Relaxed structures: Hg2ZnSeTe2

In Hg2ZnSeTe2, every Zn atom was replaced by Mg or Cd. Each began in the structure of Hg2ZnSeTe2, and the atoms and the lattice relaxed within its symmetry.

Hg2CdSeTe2 (Imm2), held on the lattice of Hg2ZnSeTe2, relaxed in PBEsol (GPAW):
{"group": "Imm2", "cell": {"a": 4.385, "b": 4.419, "c": 18.715}, "sites": [["Cd", "2b", 0, 0.5, 0.3408], ["Hg", "2b", 0, 0.5, 0.6669], ["Hg", "2b", 0, 0.5, 0.992], ["Se", "2a", 0, 0, 0.9153], ["Te", "2a", 0, 0, 0.2552], ["Te", "2a", 0, 0, 0.5799]]}
